Relaxed structures: Zr6PTe29

A second P atom was put on Te sites at different distances from the first, in P-doped ZrTe5. All runs used one cell of 36 atoms, in which the atoms and the lattice relaxed.

Zr6PTe29 (Amm2), relaxed in r2SCAN+D3(BJ):
{"group": "Amm2", "cell": {"a": 13.551, "b": 11.975, "c": 14.833}, "sites": [["P", "2b", 0.5, 0, 0.1381], ["Te", "2a", 0, 0, 0.5051], ["Te", "4c", 0.1015, 0, 0.7683], ["Te", "4c", 0.1858, 0, 0.0454], ["Te", "4c", 0.317, 0, 0.6235], ["Te", "4c", 0.3985, 0, 0.8916], ["Te", "4d", 0, 0.1675, 0.0037], ["Te", "4e", 0.5, 0.1702, 0.6632], ["Te", "8f", 0.1014, 0.166, 0.2681], ["Te", "8f", 0.1862, 0.1694, 0.5486], ["Te", "8f", 0.3231, 0.1584, 0.125], ["Te", "8f", 0.3986, 0.1668, 0.4], ["Zr", "2a", 0, 0, 0.153], ["Zr", "2b", 0.5, 0, 0.5139], ["Zr", "4d", 0, 0.1669, 0.6545], ["Zr", "4e", 0.5, 0.1594, 0.0112]]}

Zr6PTe29 (Amm2), relaxed in rVV10:
{"group": "Amm2", "cell": {"a": 13.771, "b": 12.125, "c": 14.83}, "sites": [["P", "2b", 0.5, 0, 0.1428], ["Te", "2a", 0, 0, 0.5009], ["Te", "4c", 0.1023, 0, 0.7675], ["Te", "4c", 0.1858, 0, 0.043], ["Te", "4c", 0.3162, 0, 0.6252], ["Te", "4c", 0.3975, 0, 0.8926], ["Te", "4d", 0, 0.1671, 0.9992], ["Te", "4e", 0.5, 0.1699, 0.6675], ["Te", "8f", 0.1023, 0.1659, 0.2673], ["Te", "8f", 0.186, 0.1694, 0.546], ["Te", "8f", 0.3235, 0.1576, 0.1279], ["Te", "8f", 0.3978, 0.167, 0.4007], ["Zr", "2a", 0, 0, 0.1518], ["Zr", "2b", 0.5, 0, 0.5149], ["Zr", "4d", 0, 0.1673, 0.6534], ["Zr", "4e", 0.5, 0.1594, 0.0126]]}

Zr3PTe14 (P1), close pair, relaxed in r2SCAN+D3(BJ):
36
Lattice="-5.9786 7.4251 -0.1089 5.9525 7.4041 -0.0469 -0.0706 0.1553 -13.4185" pbc="T T T"
Te -2.083 11.914 -12.595
Te 1.964 11.937 -12.479
Te -0.141 4.56 -12.443
Te -0.105 8.524 -11.593
Te -4.14 8.638 -11.586
Te 3.935 8.509 -11.529
Zr 1.956 10.139 -10.168
Zr -2.08 10.191 -10.19
Te -0.074 12.433 -10.155
Te 1.918 5.029 -9.973
Zr -0.164 2.893 -9.945
P -2.175 4.696 -9.914
Te 3.89 8.388 -8.777
Te -4.097 8.505 -8.848
Te -0.101 8.459 -8.837
Te 2.272 11.936 -7.898
Te -2.041 11.727 -7.674
P -0.033 4.186 -7.453
Te -1.889 3.188 -6.013
Te 1.792 3.154 -5.967
Te -0.129 10.491 -5.819
Te -0.02 6.265 -5.079
Te -3.992 6.469 -4.852
Te 3.958 6.453 -4.786
Zr -1.991 4.781 -3.485
Zr 1.936 4.783 -3.454
Te -0.031 2.526 -3.383
Te -2.04 9.99 -3.427
Te 1.965 9.972 -3.436
Zr -0.023 12.227 -3.448
Te -0.025 6.576 -2.258
Te -3.967 6.519 -2.099
Te 3.934 6.49 -2.035
Te 1.995 3.231 -0.918
Te -1.964 3.254 -0.906
Te 0.048 10.689 -0.917

Zr3PTe14 (P1), close pair, relaxed in rVV10:
36
Lattice="-6.0527 7.4143 -0.1442 6.037 7.4015 -0.0906 -0.061 0.2244 -13.624" pbc="T T T"
Te -2.094 12.016 -12.841
Te 2.017 12.046 -12.722
Te -0.137 4.689 -12.63
Te -0.082 8.583 -11.862
Te -4.182 8.701 -11.863
Te 4.005 8.574 -11.806
Zr -2.092 10.24 -10.416
Zr 2.005 10.201 -10.389
Te -0.061 12.522 -10.348
Zr -0.162 2.952 -10.12
P -2.179 4.784 -10.068
Te 1.941 5.122 -10.108
Te -4.129 8.515 -9.066
Te 3.955 8.416 -8.987
Te -0.08 8.492 -9.042
Te 2.306 11.997 -8.061
Te -2.046 11.768 -7.844
P -0.03 4.206 -7.567
Te 1.833 3.122 -6.075
Te -1.92 3.157 -6.115
Te -0.085 10.465 -5.979
Te -0.019 6.277 -5.198
Te -4.039 6.485 -4.942
Te 4.013 6.469 -4.895
Zr -0.013 12.225 -3.563
Te -0.028 2.488 -3.452
Zr -2.009 4.785 -3.549
Zr 1.962 4.792 -3.526
Te -2.061 9.949 -3.517
Te 1.999 9.931 -3.539
Te -0.022 6.589 -2.289
Te -4.018 6.522 -2.125
Te 3.99 6.509 -2.079
Te 0.049 10.671 -0.993
Te -1.982 3.24 -0.93
Te 2.016 3.225 -0.95

Zr3PTe14 (Cm), middle pair, relaxed in r2SCAN+D3(BJ):
{"group": "Cm", "cell": {"a": 14.735, "b": 11.882, "c": 13.58, "beta": 90.77}, "sites": [["P", "2a", 0.147, 0, 0.7766], ["P", "2a", 0.4124, 0.5, 0.6593], ["Te", "2a", 0.0015, 0.5, 0.2639], ["Te", "2a", 0.0417, 0, 0.4304], ["Te", "2a", 0.0421, 0, 0.0631], ["Te", "2a", 0.1208, 0.5, 0.9376], ["Te", "2a", 0.1318, 0.5, 0.5705], ["Te", "2a", 0.2657, 0.5, 0.1485], ["Te", "2a", 0.2709, 0.5, 0.3517], ["Te", "2a", 0.3839, 0.5, 0.8399], ["Te", "4b", 0.0012, 0.1685, 0.2487], ["Te", "4b", 0.0443, 0.33, 0.065], ["Te", "4b", 0.0489, 0.3344, 0.4353], ["Te", "4b", 0.1237, 0.1603, 0.5702], ["Te", "4b", 0.1258, 0.1524, 0.9227], ["Te", "4b", 0.1657, 0.3271, 0.7471], ["Te", "4b", 0.2671, 0.1657, 0.3533], ["Te", "4b", 0.2678, 0.1663, 0.1501], ["Te", "4b", 0.3992, 0.1668, 0.6446], ["Te", "4b", 0.4008, 0.1678, 0.8466], ["Zr", "2a", 0.016, 0.5, 0.7482], ["Zr", "2a", 0.1518, 0, 0.2484], ["Zr", "4b", 0.0086, 0.1547, 0.7464], ["Zr", "4b", 0.1538, 0.3332, 0.2509]]}

Zr3PTe14 (Cm), middle pair, relaxed in rVV10:
{"group": "Cm", "cell": {"a": 14.725, "b": 12.046, "c": 13.783, "beta": 90.83}, "sites": [["P", "2a", 0.1491, 0, 0.7722], ["P", "2a", 0.4107, 0.5, 0.6609], ["Te", "2a", 0.0391, 0, 0.0637], ["Te", "2a", 0.0392, 0, 0.4311], ["Te", "2a", 0.1227, 0.5, 0.937], ["Te", "2a", 0.1355, 0.5, 0.5702], ["Te", "2a", 0.2654, 0.5, 0.1474], ["Te", "2a", 0.2706, 0.5, 0.3521], ["Te", "2a", 0.3839, 0.5, 0.8425], ["Te", "2a", 0.4982, 0, 0.262], ["Te", "4b", 0.0414, 0.3297, 0.0643], ["Te", "4b", 0.0479, 0.3341, 0.4359], ["Te", "4b", 0.1276, 0.1526, 0.9238], ["Te", "4b", 0.1277, 0.1586, 0.5715], ["Te", "4b", 0.1695, 0.3278, 0.7486], ["Te", "4b", 0.2669, 0.166, 0.149], ["Te", "4b", 0.2672, 0.1658, 0.3539], ["Te", "4b", 0.4003, 0.1673, 0.6426], ["Te", "4b", 0.4003, 0.1678, 0.8463], ["Te", "4b", 0.4973, 0.3316, 0.2493], ["Zr", "2a", 0.017, 0.5, 0.7474], ["Zr", "2a", 0.1506, 0, 0.2488], ["Zr", "4b", 0.0101, 0.1538, 0.7465], ["Zr", "4b", 0.1528, 0.3331, 0.2507]]}

Zr3PTe14 (P1), far pair, relaxed in r2SCAN+D3(BJ):
36
Lattice="-5.9608 7.3895 -0.1063 5.9888 7.4147 -0.0423 -0.073 0.1558 -13.5501" pbc="T T T"
Te -2.063 11.794 -12.801
Te 1.921 11.831 -12.731
Te -0.332 4.63 -12.38
Te -3.956 8.504 -11.761
Te 3.924 8.382 -11.669
P 0.034 8.884 -11.489
P -1.902 4.639 -10.298
Zr -1.951 10.141 -10.332
Zr 2.009 10.185 -10.309
Zr -0.09 2.671 -10.23
Te -0.014 12.447 -10.155
Te 1.912 5.003 -10.099
Te 0.011 8.406 -9.068
Te -3.956 8.406 -9.008
Te 3.937 8.401 -8.919
Te -0.092 4.388 -7.866
Te -2.005 11.724 -7.799
Te 2.022 11.757 -7.783
Te 1.891 3.249 -5.977
Te -2.029 3.188 -5.934
Te -0.046 10.573 -5.942
Te -3.993 6.456 -4.823
Te -0.027 6.486 -4.779
Te 3.961 6.497 -4.766
Te -1.965 9.963 -3.574
Zr 0.006 12.211 -3.491
Te -0.026 2.556 -3.369
Zr -2.004 4.787 -3.407
Zr 1.965 4.797 -3.421
Te 1.992 9.961 -3.43
Te -3.995 6.48 -2.062
Te -0.014 6.485 -2.028
Te 3.955 6.458 -2.006
Te 0.065 10.545 -1.04
Te -1.97 3.219 -0.88
Te 2.015 3.175 -0.947

Zr3PTe14 (P1), far pair, relaxed in rVV10:
36
Lattice="-6.0448 7.3782 -0.1975 6.0668 7.3972 -0.1439 -0.0615 0.33 -13.7544" pbc="T T T"
Te -2.083 11.969 -13.11
Te 1.961 12.009 -13.047
Te -0.332 4.87 -12.611
Te -4.03 8.665 -12.126
Te 3.993 8.533 -12.045
P 0.032 8.987 -11.822
Zr -1.968 10.247 -10.642
Zr 2.028 10.288 -10.626
P -1.946 4.826 -10.494
Te -0.004 12.6 -10.456
Zr -0.093 2.852 -10.443
Te 1.965 5.179 -10.284
Te 0.009 8.476 -9.356
Te -4.022 8.507 -9.313
Te 4.004 8.508 -9.227
Te 2.058 11.871 -8.06
Te -0.089 4.518 -7.987
Te -2.03 11.816 -8.041
Te -0.038 10.577 -6.176
Te -2.05 3.211 -6.081
Te 1.934 3.267 -6.118
Te -4.045 6.492 -4.932
Te -0.021 6.521 -4.889
Te 4.02 6.526 -4.879
Te -1.989 9.927 -3.791
Zr 0.008 12.213 -3.672
Te 2.026 9.924 -3.634
Te -0.022 2.539 -3.495
Zr -2.029 4.809 -3.494
Zr 1.996 4.816 -3.506
Te -4.045 6.502 -2.103
Te -0.01 6.503 -2.07
Te 4.015 6.477 -2.053
Te 0.056 10.506 -1.197
Te 2.025 3.159 -1.005
Te -1.995 3.209 -0.938
